Computed properties of HgZn3Te4 (Pmm2)

The starting structure is that of ZnTe (F-43m), with 1/4 of the Zn replaced by Hg in one ordered arrangement.

Method
PBEsol: plane-wave DFT (GPAW), gave the structure
HSE06: hybrid DFT (VASP), relaxed for itself
PET-OMat-S: machine-learned potential, relaxed for itself
r2SCAN: meta-GGA DFT (GPAW), relaxed for itself

Computing times, on virtual CPUs of a shared Intel Xeon server
Method | k-points | One run
PBEsol (GPAW) | 6×3×4 | 3.4 min on 2 CPUs
r2SCAN (GPAW) | 6×3×4 | 5.1 min on 8 CPUs
DSH (VASP) | 4×2×3 | not given
HSE06 (VASP) | 4×2×3 | not given
PET-OMat-S | n/a | under 1 s on 1 CPU
One run is the wall time to compute the 8-atom cell from scratch, at fixed geometry with those k-points, plus any analysis of its bands, orbitals and charges, which differs between methods. One run of DSH (VASP) leaves out the run for its permittivity. Semilocal runs correct the energies, forces and stresses of HSE06 (VASP) for a coarse k-mesh, and a single run's time leaves them out.

Spin-orbit coupling is left out of the properties listed below, though the crystal holds Hg and Te. The HSE06 k-mesh is coarse, which can put its gap about 0.05 eV off.

Structure
The crystal is orthorhombic (Pmm2). Its primitive cell in extended XYZ format, in Å:
8
Lattice="4.3557 0 0 0 8.7271 0 0 0 6.1696" pbc="T T T"
Zn 0 2.255 3.083
Zn 2.178 4.364 0.003
Zn 0 6.472 3.083
Te 2.178 2.297 4.563
Te 0 4.364 1.494
Te 2.178 6.43 4.563
Te 0 0 1.735
Hg 2.178 0 6.155

Zn has 4 Te at 2.62 to 2.64 Å; Hg has 4 Te at 2.79 Å.

Properties
Property | PBEsol | HSE06 | PET-OMat-S | r2SCAN
Band gap (eV) | 0.63 | 1.43 | n/a | 1.10
Formation energy (eV/atom) | −0.336 | −0.524 | −0.388 | n/a
Volume per atom (Å³) | 29.32 | 30.43 | 31.22 | 29.96
Bulk modulus (GPa) | 48 | n/a | 40 | 47
Harmonic-mean electron mass (m_e) | 0.054 | 0.092 | n/a | n/a
Harmonic-mean hole mass (m_e) | 0.14 | 0.22 | n/a | n/a
Shear modulus (GPa) | 21 | n/a | 19 | 22
Debye temperature from elasticity (K) | 196 | n/a | 187 | 201

In PBEsol the gap is direct; the valence edge is mainly Te p; the conduction edge is mainly Te s and Zn s.

Stability
At 0 K, PBEsol finds no imaginary vibration at the zone centre.